Relaxed structures: InGaO3

In InGaO3, every Ga atom was replaced by Al or Sc. Each began in the structure of InGaO3, and the atoms and the lattice relaxed within its symmetry.

InAlO3 (P63/mmc), relaxed in LDA (VASP):
{"group": "P6_3/mmc", "cell": {"a": 3.23, "c": 11.806}, "sites": [["Al", "2c", "1/3", "2/3", 0.25], ["In", "2a", 0, 0, 0], ["O", "2b", 0, 0, 0.25], ["O", "4f", "1/3", "2/3", 0.0917]]}

InScO3 (P63/mmc), relaxed in LDA (VASP):
{"group": "P6_3/mmc", "cell": {"a": 3.404, "c": 12.397}, "sites": [["In", "2a", 0, 0, 0], ["O", "2b", 0, 0, 0.25], ["O", "4f", "1/3", "2/3", 0.0815], ["Sc", "2c", "1/3", "2/3", 0.25]]}

InScO3 (P63/mmc), held on the lattice of InGaO3, relaxed in LDA (VASP):
{"group": "P6_3/mmc", "cell": {"a": 3.3, "c": 11.949}, "sites": [["In", "2a", 0, 0, 0], ["O", "2b", 0, 0, 0.25], ["O", "4f", "1/3", "2/3", 0.0814], ["Sc", "2c", "1/3", "2/3", 0.25]]}
